Computed properties of LaYRu4As4 (C2/m)

LaYRu4As4 was derived from LaYRu4P4 (C2/m; itself made from YRu2P2 by substitution) by replacing P by As.

VASP relaxed the cell in PBE, with PBE PAW potentials (As, Y_sv, Ru_pv, La), a 450 eV cutoff, Gaussian smearing of 0.1 eV. A copy was also relaxed with the machine-learned potential MACE-MPA-0.

Computing times, on virtual CPUs of a shared server
Method | k-points | One run
PBE (VASP) | 9×9×5 | 3.4 min on 8 CPUs
MS2 (VASP) | 9×9×5 | 13 min on 8 CPUs
MACE-MPA-0 | n/a | under 1 s on 1 CPU
One run is the wall time to compute the 10-atom cell from scratch, at fixed geometry with those k-points, plus any analysis of its bands, orbitals and charges, which differs between methods.

The density of states is a broadened average over interpolated bands, and can be 20% or more from the value at the Fermi level itself.

Formation energy (eV/atom): PBE gives −0.722, MACE-MPA-0 gives −0.740
Volume per atom (Å³): PBE gives 18.36, MACE-MPA-0 gives 18.33
Bulk modulus (GPa): MACE-MPA-0 gives 125
Density of states at E_F (states/eV per atom): PBE gives 0.44

It has no band gap in PBE, and the states at the Fermi level are mainly Ru d.

At 0 K, MACE-MPA-0 finds no imaginary vibration in a supercell of 80 atoms.

The crystal is monoclinic, C2/m (No. 12), with a = 11.194 Å, b = 4.209 Å, c = 8.416 Å, β = 112.1°. Its sites are As 4i (0.3703, 0, 0.185), 4i (0.6309, 0, 0.315); Y 2c (0, 0, 1/2); Ru 4i (0.7531, 0, 0.128), 4i (0.2527, 0, 0.377); La 2a (0, 0, 0).